Relaxed structures: AlB2N3

In AlB2N3, every Al atom was replaced by Sc, In or Sb. Each began in the structure of AlB2N3, and the atoms and the lattice relaxed within its symmetry.

AlB2N3 (Cmc21), relaxed in PBEsol:
{"group": "Cmc2_1", "cell": {"a": 2.715, "b": 14.661, "c": 4.339}, "sites": [["Al", "4a", 0, 0.2162, 0.9837], ["B", "4a", 0, 0.1011, 0.5005], ["B", "4a", 0, 0.4526, 0.4965], ["N", "4a", 0, 0.0938, 0.8646], ["N", "4a", 0, 0.2038, 0.4102], ["N", "4a", 0, 0.4473, 0.8696]]}

ScB2N3 (Cmc21), unstable to distortion according to a learned potential, relaxed in PBEsol:
{"group": "Cmc2_1", "cell": {"a": 2.751, "b": 15.943, "c": 4.313}, "sites": [["B", "4a", 0, 0.0945, 0.5021], ["B", "4a", 0, 0.4584, 0.4906], ["N", "4a", 0, 0.0794, 0.8559], ["N", "4a", 0, 0.197, 0.4511], ["N", "4a", 0, 0.4471, 0.864], ["Sc", "4a", 0, 0.2063, 0.9613]]}

ScB2N3 (Cmc21), held on the lattice of AlB2N3, relaxed in PBEsol:
{"group": "Cmc2_1", "cell": {"a": 2.715, "b": 14.661, "c": 4.339}, "sites": [["B", "4a", 0, 0.1004, 0.0072], ["B", "4a", 0, 0.461, 0.0395], ["N", "4a", 0, 0.0742, 0.6718], ["N", "4a", 0, 0.2038, 0.0087], ["N", "4a", 0, 0.4388, 0.6645], ["Sc", "4a", 0, 0.2001, 0.4834]]}
